Relaxed structures: LiSr2LaTi4O12

In LiSr2LaTi4O12, every Sr atom was replaced by Ca, Ba or Pb. Each began in the structure of LiSr2LaTi4O12, and the atoms and the lattice relaxed within its symmetry.

LiSr2LaTi4O12 (I4/mmm), unstable to distortion according to a learned potential, relaxed in LDA (VASP):
{"group": "I4/mmm", "cell": {"a": 5.435, "c": 15.367}, "sites": [["La", "2b", 0, 0, 0.5], ["Li", "2a", 0, 0, 0], ["O", "4c", 0, 0.5, 0], ["O", "4d", 0, 0.5, 0.25], ["O", "16m", 0.2441, 0.2441, 0.3765], ["Sr", "4e", 0, 0, 0.248], ["Ti", "8g", 0, 0.5, 0.124]]}

LiCa2LaTi4O12 (I4/mmm), held on the lattice of LiSr2LaTi4O12, relaxed in LDA (VASP):
{"group": "I4/mmm", "cell": {"a": 5.435, "c": 15.367}, "sites": [["Ca", "4e", 0, 0, 0.2539], ["La", "2b", 0, 0, 0.5], ["Li", "2a", 0, 0, 0], ["O", "4c", 0, 0.5, 0], ["O", "4d", 0, 0.5, 0.25], ["O", "16m", 0.2426, 0.2426, 0.3738], ["Ti", "8g", 0, 0.5, 0.1255]]}
